Crystal record: Hf3Si4C7 (R3m)

Hf3Si4C7 was derived from Ti3Si4C7 (R3m; itself made from SiC by substitution) by replacing Ti by Hf.

We optimised the atoms and lattice with plane-wave r2SCAN in our DFT code, keeping the symmetry. For comparison we relaxed it with the hybrid HSE06 (our DFT code) and PBEsol (our DFT code).

Computing times, on virtual CPUs of a shared AMD EPYC server
Method | k-points | One run
r2SCAN (our DFT code) | 11×11×11 | 3.3 min on 2 CPUs
r2SCAN (VASP) | 11×11×11 | not given
PBEsol (our DFT code) | 11×11×11 | 3.9 min on 1 CPU
r2SCAN+SOC (our DFT code) | 11×11×11 | 2.9 min on 6 CPUs
HLE17 (VASP) | 11×11×11 | not given
RS-DDH+SOC (our DFT code) | 6×6×6 | 4.6 min on 16 CPUs
HSE06 (our DFT code) | 10×10×10 | 1.9 min on 16 CPUs
One run is the wall time to compute the 14-atom cell from scratch, at fixed geometry with those k-points, plus any analysis of its bands, orbitals and charges, which differs between methods. One run of RS-DDH+SOC (our DFT code) leaves out the run for its permittivity.

A machine-learned potential finds that this structure, once disturbed, distorts and gains at least 155 meV per atom. The formation energy's elemental references include diamond-cubic C.

The crystal is trigonal (R3m). Its primitive cell in fractional coordinates:
a, b, c = 3.261, 3.261, 19.329 Å; α, β, γ = 94.84°, 94.84°, 60°
C 0.1566 0.1566 0.4697
C 0.2427 0.2427 0.728
C 0.393 0.393 0.1789
C 0.5329 0.5329 0.5985
C 0.6835 0.6835 0.0506
C 0.7803 0.7803 0.3409
C 0.9631 0.9631 0.8892
Si 0.1895 0.1895 0.5685
Si 0.5661 0.5661 0.6982
Si 0.7162 0.7162 0.1487
Si 0.8128 0.8128 0.4385
Hf 0.2812 0.2812 0.8437
Hf 0.4313 0.4313 0.294
Hf 0.0008 0.0008 0.0024

Hf has 4 C at 2.08 to 2.23 Å; Si has 4 C at 1.88 to 1.98 Å.

At 0 K, the machine-learned potential SevenNet-0 finds no imaginary vibration in a supercell of 56 atoms.

Method | Band gap (eV) | Formation energy (eV/atom) | Volume per atom (Å³) | Harmonic-mean electron mass (m_e)
r2SCAN | 1.21 | −0.197 | 12.66 | n/a
HSE06 | 1.62 | −0.101 | 12.65 | 0.661
PBEsol | 0.84 | −0.074 | 12.53 | n/a

In r2SCAN the gap is indirect; the conduction edge is mainly Hf d.